Relaxed structures: Cs2O

Films of Cs2O with (11-20) faces were cut to different thicknesses. Each has the bulk's composition, and bare surfaces. The in-plane lattice was held at the bulk's, and all atoms relaxed.

The (11-20) surface of Cs2O (R-3m), 12.8 Å film, relaxed in PBE (Quantum ESPRESSO):
18
Lattice="7.9097 0.0251 0 -2.2987 6.9811 0 0 0 23.6594" pbc="T T F"
Cs 0.713 1.833 6.334
Cs 4.898 5.173 6.334
O -1.149 3.491 7.032
O 0 0 8.346
Cs 5.649 1.765 8.776
Cs -0.038 5.241 8.776
Cs 1.016 1.688 10.673
Cs 4.595 5.318 10.673
O -1.149 3.491 10.983
O 0 0 12.677
Cs 5.744 1.827 12.986
Cs -0.133 5.179 12.986
Cs 1.111 1.751 14.883
Cs 4.5 5.255 14.883
O -1.149 3.491 15.313
O 0 0 16.628
Cs 6.047 1.683 17.325
Cs -0.436 5.323 17.325
